Computed properties of YPdNiIn (F-43m)

The starting structure is a calculated one from the Open Quantum Materials Database.

How was it computed?
We optimised the atoms and lattice with plane-wave r2SCAN in our DFT code, keeping the symmetry. We then ran the hybrid HSE06 (our DFT code) and the hybrid HSEsol+SOC (our DFT code) on the result. For comparison we relaxed it with PBEsol (our DFT code).

Computing times, on virtual CPUs of a shared AMD EPYC server
Method | k-points | One run
r2SCAN (our DFT code) | 11×11×11 | 34 s on 1 CPU
r2SCAN (GPAW) | 11×11×11 | not given
PBEsol (our DFT code) | 11×11×11 | 22 s on 1 CPU
r2SCAN+rVV10 (our DFT code) | 11×11×11 | 27 s on 1 CPU
HSE06 (our DFT code) | 10×10×10 | 77 s on 8 CPUs
HSEsol+SOC (our DFT code) | 10×10×10 | 3.6 min on 16 CPUs
PBEsol+DMFT (w2dynamics) | 8×8×8 | not given
One run is the wall time to compute the 4-atom cell from scratch, at fixed geometry with those k-points, plus any analysis of its bands, orbitals and charges, which differs between methods. DMFT's k-points and times are for primitive cells, which can have fewer atoms, and one run covers its bands and all the iterations of its loop.

The properties listed below are for a state with no moment on Ni. The Fermi velocity is from interpolated bands, which at times puts it 10 to 20% too low. HSE06 tends to make a metal's bands too wide and its moments too large, so a GGA is often nearer to measurement. HSEsol+SOC tends to make a metal's bands too wide and its moments too large, so a GGA is often nearer to measurement. HSEsol is HSE06's screened hybrid on PBEsol in place of PBE. The density of states is a broadened average over interpolated bands, and can be 20% or more from the value at the Fermi level itself.

Where are the atoms?
Cubic, F-43m (No. 216), with a = 6.620 Å
Ni 4c (1/4, 1/4, 1/4)
Y 4a (0, 0, 0)
Pd 4d (1/4, 1/4, 3/4)
In 4b (0, 0, 1/2)

What does the calculation predict?
Property | Method and value
Formation energy (eV/atom) | r2SCAN gives −0.600, PBEsol gives −0.587
Volume per atom (Å³) | r2SCAN gives 18.13, PBEsol gives 17.69
Bulk modulus (GPa) | PBEsol gives 117
Density of states at E_F (states/eV per atom) | r2SCAN gives 0.57, HSE06 gives 0.46, PBEsol gives 0.59, HSEsol+SOC gives 0.46
Shear modulus (GPa) | PBEsol gives 36
Debye temperature from elasticity (K) | PBEsol gives 264
Highest phonon at Γ (cm⁻¹) | PBEsol gives 186
Mean Fermi velocity (10⁵ m/s) | r2SCAN gives 5.8, HSE06 gives 7.1, PBEsol gives 5.6, HSEsol+SOC gives 7.1

It has no band gap in r2SCAN. It has none in HSE06 or HSEsol+SOC either. The machine-learned potential MACE-MPA-0 disagrees on the shear modulus, giving 20 GPa. Dynamical mean-field theory (PBEsol+DMFT in w2dynamics; U = 8.5 eV and J = 0.93 eV on Ni d) describes the paramagnet at 600 K. Such results depend on U and J. The paramagnet is a Fermi liquid. It has a mass enhancement of 1.2 and no large unscreened d moment.

What is known of its stability?
At 0 K, PBEsol finds no imaginary vibration at the zone centre.